Computed properties of Au5InSb (P4/mmm)

This crystal was derived from Pd5InSb (P4/mmm) by replacing Pd by Au.

How was it computed?
The DFT code relaxed the cell in r2SCAN, with the DFT code's soft PAW datasets, plane waves to 500 eV, Gaussian smearing of 0.1 eV. A copy was also relaxed with PBEsol and the machine-learned potential PET-OMat-S.

Computing times, on virtual CPUs of a shared AMD EPYC server
Method | k-points | One run
r2SCAN | 10×10×5 | 82 s on 1 CPU
PBEsol | 10×10×5 | 51 s on 1 CPU
r2SCAN+rVV10 | 10×10×5 | 46 s on 1 CPU
HSE06 | 8×8×4 | 52 s on 6 CPUs
PET-OMat-S | n/a | under 1 s on 1 CPU
One run is the wall time to compute the 7-atom cell from scratch, at fixed geometry with those k-points, plus any analysis of its bands, orbitals and charges, which differs between methods.

The resistivity is only the part that phonons cause in a perfect, ordered crystal, by the Boltzmann equation with harmonic phonons and no thermal expansion. In tests, half of 74 compounds measured 1.1 to 2 times r2SCAN's value, or 1.2 to 2.1 times PBEsol's, in part from their defects. A quarter measured more, carbides often several times as much, and a few about a third less than was computed. Spin-orbit coupling is left out, and can matter with Au: in tests with Ta, W, Re, Ir and Pt, leaving it out put the resistivity 4 to 36% low. The mean over directions is the inverse of the mean conductivity, and is near a polycrystal's value.

Where are the atoms?
{"space_group": "P4/mmm (No. 123)", "abc_angstrom": [4.15, 4.15, 8.252], "angles": [90, 90, 90], "sites": [["Au", "1a", 0, 0, 0], ["Au", "4i", 0, 0.5, 0.2573], ["In", "1c", 0.5, 0.5, 0], ["Sb", "1b", 0, 0, 0.5]]}

What does the calculation predict?
Property | r2SCAN | PBEsol | PET-OMat-S
Formation energy (eV/atom) | −0.024 | −0.032 | −0.046
Volume per atom (Å³) | 20.30 | 19.77 | 20.91
Resistivity from phonons at 300 K (mean over directions), in μΩ cm | 23.4 | 18.4 | n/a
Bulk modulus (GPa) | n/a | 118 | 88

It has no band gap in r2SCAN, and the states at the Fermi level are mainly Au s, Sb p and Au d. It has none in HSE06 either.

What is known of its stability?
At 0 K, r2SCAN finds no imaginary vibration in a supercell of 126 atoms.